Crystal record: SrMnGa (P4/nmm)

This crystal was modelled from SrMnGe (P4/nmm) by replacing Ge by Ga.

How was it computed?
PBEsol: plane-wave DFT (VASP), gave the structure
HSE06: hybrid DFT (our DFT code), at the PBEsol geometry

Computing times, on virtual CPUs of a shared AMD EPYC server
Method | k-points | One run
PBEsol (VASP) | 9×9×4 | not given
r2SCAN (GPAW) | 9×9×4 | not given
HSE06 (our DFT code) | 7×7×3 | 54 s on 4 CPUs
HISS (our DFT code) | 7×7×3 | 54 s on 4 CPUs
PBEsol+DMFT (w2dynamics) | 8×8×6 | not given
One run is the wall time to compute the 6-atom cell from scratch, at fixed geometry with those k-points, plus any analysis of its bands, orbitals and charges, which differs between methods. DMFT's k-points and times are for primitive cells, which can have fewer atoms, and one run covers its bands and all the iterations of its loop.

The cell's proportions changed by 37% as it relaxed. The formation energy's elemental references include antiferromagnetic fcc Mn. The anisotropy is the energy with the spins across an axis, as a mean over such directions, less that with them along it. Here that axis is the crystal's main axis of symmetry. It is the spin-orbit part alone, with no dipolar or shape energy, for a perfectly ordered crystal at 0 K, from the magnetic force theorem on a finer k-mesh than the one listed (in the first method, 15×15×9). In tests on 17 metals, PBEsol gave the measured sign for 16, but came within a factor of two for only 10. HSE06 tends to make a metal's bands too wide and its moments too large, so a GGA is often nearer to measurement. Bulk SrMnGa was computed with parallel spins. At its relaxed geometry under PBEsol, the lower of two antiparallel starts ends within 15 meV per magnetic atom, so the true order is left open.

Where are the atoms?
The crystal is tetragonal (P4/nmm). Its primitive cell in extended XYZ format, in Å:
6
Lattice="4.3937 0 0 0 4.3937 0 0 0 7.2843" pbc="T T T"
Mn 0 0 0
Mn 2.197 2.197 0
Ga 2.197 0 6.029
Ga 0 2.197 1.255
Sr 2.197 0 2.372
Sr 0 2.197 4.913

What does the calculation predict?
Formation energy (eV/atom): PBEsol gives −0.070
Spin moment per atom (μB): PBEsol gives 1.03, HSE06 gives 1.33
Volume per atom (Å³): PBEsol gives 23.44
Magnetocrystalline anisotropy (positive for an easy axis), in meV/atom: PBEsol gives 0.134

It has no band gap in PBEsol. It has none in HSE06 or HISS either. r2SCAN in our DFT code has no result, as it relaxes the parent to another structure. SCAN+rVV10 in the program VASP has no result, as it relaxes the parent to another structure. Dynamical mean-field theory (PBEsol+DMFT in w2dynamics; U = 6 eV and J = 0.76 eV on Mn d) describes the paramagnet at 600 K. Such results depend on U and J. The paramagnet is a bad metal, in which d electrons of Mn scatter too strongly to form quasiparticles, so it has no mass enhancement. It has unscreened d moments of up to 3.2 μB.

What is known of its stability?
At 0 K, PBEsol finds no imaginary vibration at the zone centre.